Relaxed structures: MnAu5

Shear strain was applied to MnAu5 between [0001] and [1-100]. The strain is the decrease of the right angle between them, in hundredths of a radian. Indices refer to the conventional cell of the ordered crystal (P-62m). On the hexagonal axes of the simpler crystal in which Mn and Au aren't told apart, [0001] is of the type <0001> and [1-100] is of the type <11-20>. Only the atoms relaxed in the strained cells.

MnAu5 (P-62m), spin-polarized, relaxed in PBEsol (our DFT code):
{"group": "P-62m", "cell": {"a": 4.936, "c": 4.722}, "sites": [["Au", "2c", "1/3", "2/3", 0], ["Au", "3g", 0, 0.673, 0.5], ["Mn", "1a", 0, 0, 0]]}

MnAu5 (P-62m), spin-polarized, relaxed in vdW-DF-cx (VASP):
{"group": "P-62m", "cell": {"a": 4.951, "c": 4.734}, "sites": [["Au", "2c", "1/3", "2/3", 0], ["Au", "3g", 0, 0.6732, 0.5], ["Mn", "1a", 0, 0, 0]]}

MnAu5 (P-62m), spin-polarized, relaxed in r2SCAN+rVV10 (our DFT code):
{"group": "P-62m", "cell": {"a": 4.972, "c": 4.749}, "sites": [["Au", "2c", "1/3", "2/3", 0], ["Au", "3g", 0, 0.6731, 0.5], ["Mn", "1a", 0, 0, 0]]}

MnAu5 (P-62m), spin-polarized, relaxed in HSE06 (our DFT code):
{"group": "P-62m", "cell": {"a": 5.032, "c": 4.767}, "sites": [["Au", "2c", "1/3", "2/3", 0], ["Au", "3g", 0, 0.6713, 0.5], ["Mn", "1a", 0, 0, 0]]}

MnAu5 (P-62m), +2.25% shear strain between [0001] and [1-100], spin-polarized, relaxed in r2SCAN (our DFT code):
{"group": "C2", "cell": {"a": 8.661, "b": 5.0, "c": 4.779, "beta": 91.29}, "sites": [["Au", "2b", 0, 0.6739, 0.5], ["Au", "4c", 0.1633, 0.1637, 0.4984], ["Au", "4c", 0.1667, 0.4996, 0], ["Mn", "2a", 0, 0.9996, 0]]}

MnAu5 (P-62m), +2.25% shear strain between [0001] and [1-100], spin-polarized, relaxed in PBEsol (our DFT code):
{"group": "C2", "cell": {"a": 8.55, "b": 4.936, "c": 4.722, "beta": 91.29}, "sites": [["Au", "2b", 0, 0.6734, 0.5], ["Au", "4c", 0.1635, 0.1638, 0.4983], ["Au", "4c", 0.1667, 0.4997, 0], ["Mn", "2a", 0, 0.9996, 0]]}

MnAu5 (P-62m), +2.25% shear strain between [0001] and [1-100], spin-polarized, relaxed in r2SCAN+rVV10 (our DFT code):
{"group": "C2", "cell": {"a": 8.612, "b": 4.972, "c": 4.75, "beta": 91.29}, "sites": [["Au", "2b", 0, 0.6735, 0.5], ["Au", "4c", 0.1635, 0.1639, 0.4984], ["Au", "4c", 0.1667, 0.4996, 0], ["Mn", "2a", 0, 0.9995, 0]]}

MnAu5 (P-62m), +2.25% shear strain between [0001] and [1-100], spin-polarized, relaxed in HSE06 (our DFT code):
{"group": "C2", "cell": {"a": 8.716, "b": 5.032, "c": 4.768, "beta": 91.29}, "sites": [["Au", "2b", 0, 0.6717, 0.5], ["Au", "4c", 0.1644, 0.165, 0.4987], ["Au", "4c", 0.1667, 0.4994, 0], ["Mn", "2a", 0, 0.9994, 0]]}

MnAu5 (P-62m), +4.5% shear strain between [0001] and [1-100], spin-polarized, relaxed in r2SCAN (our DFT code):
{"group": "C2", "cell": {"a": 8.663, "b": 5.0, "c": 4.779, "beta": 92.58}, "sites": [["Au", "2b", 0, 0.675, 0.5], ["Au", "4c", 0.1634, 0.1647, 0.4968], ["Au", "4c", 0.1667, 0.4986, 0], ["Mn", "2a", 0, 0.9983, 0]]}

MnAu5 (P-62m), +4.5% shear strain between [0001] and [1-100], spin-polarized, relaxed in PBEsol (our DFT code):
{"group": "C2", "cell": {"a": 8.552, "b": 4.936, "c": 4.723, "beta": 92.58}, "sites": [["Au", "2b", 0, 0.6745, 0.5], ["Au", "4c", 0.1635, 0.1648, 0.4966], ["Au", "4c", 0.1667, 0.4988, 0], ["Mn", "2a", 0, 0.9984, 0]]}

MnAu5 (P-62m), +4.5% shear strain between [0001] and [1-100], spin-polarized, relaxed in r2SCAN+rVV10 (our DFT code):
{"group": "C2", "cell": {"a": 8.613, "b": 4.972, "c": 4.751, "beta": 92.58}, "sites": [["Au", "2b", 0, 0.6747, 0.5], ["Au", "4c", 0.1635, 0.1649, 0.4968], ["Au", "4c", 0.1667, 0.4986, 0], ["Mn", "2a", 0, 0.9983, 0]]}

MnAu5 (P-62m), +4.5% shear strain between [0001] and [1-100], spin-polarized, relaxed in HSE06 (our DFT code):
{"group": "C2", "cell": {"a": 8.718, "b": 5.032, "c": 4.769, "beta": 92.58}, "sites": [["Au", "2b", 0, 0.6731, 0.5], ["Au", "4c", 0.1644, 0.1663, 0.4975], ["Au", "4c", 0.1667, 0.4981, 0], ["Mn", "2a", 0, 0.998, 0]]}

MnAu5 (P-62m), +6.75% shear strain between [0001] and [1-100], spin-polarized, relaxed in r2SCAN (our DFT code):
{"group": "C2", "cell": {"a": 8.665, "b": 5.0, "c": 4.781, "beta": 93.87}, "sites": [["Au", "2b", 0, 0.677, 0.5], ["Au", "4c", 0.1634, 0.1665, 0.4953], ["Au", "4c", "1/6", 0.4969, 0.9999], ["Mn", "2a", 0, 0.9963, 0]]}

MnAu5 (P-62m), +6.75% shear strain between [0001] and [1-100], spin-polarized, relaxed in PBEsol (our DFT code):
{"group": "C2", "cell": {"a": 8.555, "b": 4.936, "c": 4.724, "beta": 93.87}, "sites": [["Au", "2b", 0, 0.6764, 0.5], ["Au", "4c", 0.1635, 0.1665, 0.4952], ["Au", "4c", 0.1668, 0.4971, 0.9999], ["Mn", "2a", 0, 0.9965, 0]]}

MnAu5 (P-62m), +6.75% shear strain between [0001] and [1-100], spin-polarized, relaxed in vdW-DF-cx (VASP):
{"group": "C2", "cell": {"a": 8.58, "b": 4.951, "c": 4.736, "beta": 93.87}, "sites": [["Au", "2b", 0, 0.6766, 0.5], ["Au", "4c", 0.1634, 0.1664, 0.4951], ["Au", "4c", 0.1668, 0.4971, 0.9999], ["Mn", "2a", 0, 0.9964, 0]]}

MnAu5 (P-62m), +6.75% shear strain between [0001] and [1-100], spin-polarized, relaxed in r2SCAN+rVV10 (our DFT code):
{"group": "C2", "cell": {"a": 8.616, "b": 4.972, "c": 4.752, "beta": 93.87}, "sites": [["Au", "2b", 0, 0.6765, 0.5], ["Au", "4c", 0.1636, 0.1666, 0.4954], ["Au", "4c", 0.1667, 0.4969, 0.9999], ["Mn", "2a", 0, 0.9963, 0]]}

MnAu5 (P-62m), +6.75% shear strain between [0001] and [1-100], spin-polarized, relaxed in HSE06 (our DFT code):
{"group": "C2", "cell": {"a": 8.721, "b": 5.032, "c": 4.77, "beta": 93.87}, "sites": [["Au", "2b", 0, 0.6748, 0.5], ["Au", "4c", 0.1644, 0.1679, 0.4963], ["Au", "4c", 0.1668, 0.4966, 0.9999], ["Mn", "2a", 0, 0.9961, 0]]}
